Relaxed structures: ScPO4

A uniaxial stress strained ScPO4 along [110]. Positive strain is tensile. The atoms and the rest of the lattice relaxed, so that the only stress is the imposed one.

ScPO4 (I41/amd), -1.5% uniaxial strain along [110], relaxed in PBEsol (VASP):
{"group": "Fddd", "origin": 2, "cell": {"a": 5.798, "b": 9.173, "c": 9.395}, "sites": [["O", "32h", 0.0448, 0.2835, 0.9647], ["P", "8b", 0.125, 0.125, 0.625], ["Sc", "8a", 0.125, 0.125, 0.125]]}

ScPO4 (I41/amd), -0.75% uniaxial strain along [110], relaxed in PBEsol (VASP):
{"group": "Fddd", "origin": 2, "cell": {"a": 5.793, "b": 9.243, "c": 9.353}, "sites": [["O", "32h", 0.0449, 0.284, 0.9651], ["P", "8b", 0.125, 0.125, 0.625], ["Sc", "8a", 0.125, 0.125, 0.125]]}

ScPO4 (I41/amd), +0.75% uniaxial strain along [110], relaxed in PBEsol (VASP):
{"group": "Fddd", "origin": 2, "cell": {"a": 5.782, "b": 9.274, "c": 9.382}, "sites": [["O", "32h", 0.0452, 0.2842, 0.4649], ["P", "8a", 0.125, 0.125, 0.125], ["Sc", "8b", 0.125, 0.125, 0.625]]}

ScPO4 (I41/amd), +1.5% uniaxial strain along [110], relaxed in PBEsol (VASP):
{"group": "Fddd", "origin": 2, "cell": {"a": 5.776, "b": 9.235, "c": 9.452}, "sites": [["O", "32h", 0.0453, 0.2839, 0.4643], ["P", "8a", 0.125, 0.125, 0.125], ["Sc", "8b", 0.125, 0.125, 0.625]]}

ScPO4 (I41/amd), +1.5% uniaxial strain along [110], other dimensions held, relaxed in PBEsol (VASP):
{"group": "Fddd", "origin": 2, "cell": {"a": 5.787, "b": 9.312, "c": 9.452}, "sites": [["O", "32h", 0.0454, 0.2845, 0.4644], ["P", "8a", 0.125, 0.125, 0.125], ["Sc", "8b", 0.125, 0.125, 0.625]]}
